Crystal record: ZrMn2Al5 (I4/mmm)

This crystal was modelled from ScMn2Al5 (I4/mmm) by replacing Sc by Hf, then replacing Hf by Zr.

Structure relaxed by r2SCAN in the program VASP. Relaxed separately: PBEsol (VASP) and the machine-learned potential PET-OMat-S.

Computing times, on virtual CPUs of a shared Intel Xeon server
Method | k-points | One run
r2SCAN (VASP) | 8×8×2 | not given
PBEsol (VASP) | 8×8×2 | not given
PET-OMat-S | n/a | under 1 s on 1 CPU
PBEsol+DMFT (w2dynamics) | 10×10×10 | 8.6 min on 8 CPUs
One run is the wall time to compute the 16-atom cell from scratch, at fixed geometry with those k-points, plus any analysis of its bands, orbitals and charges, which differs between methods. DMFT's k-points and times are for primitive cells, which can have fewer atoms, and one run covers its bands and all the iterations of its loop.

r2SCAN tends to overstate a metal's moments. The formation energy's elemental references include antiferromagnetic fcc Mn. The density of states is a broadened average over interpolated bands, and can be 20% or more from the value at the Fermi level itself. Bulk ZrMn2Al5 was computed with one antiparallel order, which can lower its symmetry. At its relaxed geometry under PBEsol, the parallel order ends within 15 meV per magnetic atom, so the true order is left open. That test may not hold for r2SCAN, which finds much larger moments.

The crystal is tetragonal, I4/mmm (No. 139), with a = 3.967 Å, c = 15.585 Å. Its sites are Al 2b (0, 0, 1/2), 8g (0, 1/2, 0.1386); Zr 2a (0, 0, 0); Mn 4e (0, 0, 0.2431).

Property | r2SCAN | PBEsol | PET-OMat-S
Formation energy (eV/atom) | −0.439 | −0.393 | −0.387
Volume per atom (Å³) | 15.33 | 14.83 | 15.32
Bulk modulus (GPa) | n/a | n/a | 110
Density of states within 0.4 eV of E_F (states/eV per atom) | 0.38 | 0.43 | n/a

It has no band gap in r2SCAN, and the states at the Fermi level are mainly Mn d. Dynamical mean-field theory (PBEsol+DMFT in w2dynamics; U = 6 eV and J = 0.76 eV on Mn d) describes the paramagnet at 600 K. Such results depend on U and J. The paramagnet is a bad metal, in which d electrons of Mn scatter too strongly to form quasiparticles, so it has no mass enhancement. It has unscreened d moments of up to 2.5 μB.

At 0 K, PET-OMat-S finds no imaginary vibration in a supercell of 64 atoms.